Computed properties of CuPb2P3 (Imm2)

This crystal was modelled from CuSi2P3 (Imm2) by replacing Si by Pb.

r2SCAN: meta-GGA DFT (VASP), gave the structure
PBEsol: plane-wave DFT (VASP), relaxed for itself

Computing times, on virtual CPUs of a shared Intel Xeon server
Method | k-points | One run
r2SCAN (VASP) | 10×10×10 | 4.2 min on 12 CPUs
PBEsol (VASP) | 10×10×10 | 3.7 min on 2 CPUs
LAK (VASP) | 10×10×10 | 8.7 min on 6 CPUs
HSE06 (VASP) | 10×10×10 | 2.4 h on 16 CPUs
One run is the wall time to compute the 6-atom cell from scratch, at fixed geometry with those k-points, plus any analysis of its bands, orbitals and charges, which differs between methods. HSE06 (VASP) takes its exact exchange from every second k-point along each axis.

The formation energy's elemental references include orthorhombic P. The thermal expansion is from quasi-harmonic theory to first order, for the perfect crystal. Against 74 measured crystals, r2SCAN's mean coefficient was typically 10% off, and one time in ten 30% or more. PBEsol's was no worse, at 9% and 21%. The phonons were computed in supercells, with k-meshes of their own and a smearing of 0.3 eV. The learned potential's expansion is only a rough guide: typically 10% off PBEsol's, and at times a third or more. A metal's electrons add a small part, which the learned potential leaves out. The heat capacity is that of harmonic phonons and any free electrons at the static lattice, with the work of expansion. Against 65 measured crystals, the heat capacity in r2SCAN or PBEsol was typically 1.5% off, and one time in ten 5% or more.

Property | Method and value
Formation energy (eV/atom) | r2SCAN gives 0.098, PBEsol gives 0.170
Volume per atom (Å³) | r2SCAN gives 24.49, PBEsol gives 24.10
Mean linear thermal expansion coefficient at 300 K (10⁻⁶/K) | r2SCAN gives 7.42, PBEsol gives 5.93
Heat capacity at constant pressure at 300 K (J/(K·mol of atoms)) | r2SCAN gives 23.3, PBEsol gives 23.2

It has no band gap in r2SCAN, and the states at the Fermi level are mainly P p and Cu d. It has none in HSE06 either. VdW-DF2 in the program VASP disagrees on the volume per atom, giving 27.89 Å³.

At 0 K, r2SCAN finds no imaginary vibration at the zone centre. In r2SCAN it is unstable against its elements.

The crystal is orthorhombic (Imm2). Its primitive cell in POSCAR format:
CuPb2P3
1.0
-4.118 0 0
0 0 -5.7543
2.059 -6.2004 -2.8772
Pb P Cu
2 3 1
Direct
0.34 0.6746 0.68
0.66 0.3546 0.32
0.5 0.8147 0
0.1482 0.075 0.2965
0.8518 0.3715 0.7035
0 0.9884 0